Computed properties of ZrHfTiO (Immm)

ZrHfTiO was derived from ZrTi2O (Cmmm) by replacing 50% of the Ti by Hf in an ordered pattern.

We optimised the atoms and lattice with plane-wave r2SCAN, keeping the symmetry. For comparison we relaxed it with the hybrid HSE06, PBEsol and the machine-learned potential MACE-MPA-0.

Computing times, on virtual CPUs of a shared AMD EPYC server
Method | k-points | One run
r2SCAN | 10×10×10 | 2.8 min on 1 CPU
PBEsol | 10×10×10 | 1.7 min on 1 CPU
r2SCAN (second run) | 10×10×10 | 76 s on 1 CPU
HSEsol | 8×8×8 | 1.7 min on 8 CPUs
HSE06 | 8×8×8 | 98 s on 8 CPUs
MACE-MPA-0 | n/a | under 1 s on 1 CPU
PBEsol+DMFT (w2dynamics) | 8×8×8 | not given
One run is the wall time to compute the 8-atom cell from scratch, at fixed geometry with those k-points, plus any analysis of its bands, orbitals and charges, which differs between methods. DMFT's k-points and times are for primitive cells, which can have fewer atoms, and one run covers its bands and all the iterations of its loop.

HSE06 tends to make a metal's bands too wide and its moments too large, so a GGA is often nearer to measurement. The density of states is a broadened average over interpolated bands, and can be 20% or more from the value at the Fermi level itself.

The crystal is orthorhombic, Immm (No. 71), with a = 4.784 Å, b = 6.183 Å, c = 8.682 Å. Its sites are O 4h (0, 0.243, 1/2); Hf 4j (1/2, 0, 0.176); Ti 4i (0, 0, 0.335); Zr 4g (0, 0.251, 0).

Property | r2SCAN | HSE06 | PBEsol | MACE-MPA-0
Formation energy (eV/atom) | −1.524 | −1.453 | −1.476 | −1.443
Volume per atom (Å³) | 16.05 | 15.99 | 15.64 | 16.22
Bulk modulus (GPa) | n/a | n/a | 149 | 129
Density of states within 0.4 eV of E_F (states/eV per atom) | 0.51 | 0.39 | 0.56 | n/a
Shear modulus (GPa) | n/a | n/a | 85 | 46
Debye temperature from elasticity (K) | n/a | n/a | 409 | 308

It has no band gap in r2SCAN, and the states at the Fermi level are mainly Zr d, Ti d and Hf d. It has none in HSEsol or HSE06 either. Dynamical mean-field theory (PBEsol+DMFT in w2dynamics; U = 4.6 eV and J = 0.57 eV on Ti d; a static U of 8 eV on O p) describes the paramagnet at 600 K. Such results depend on U and J, and some true Mott insulators stay metals. The paramagnet is a Fermi liquid. It has a mass enhancement of 1.1 and no large unscreened d moment.

At 0 K, r2SCAN finds no imaginary vibration at the zone centre.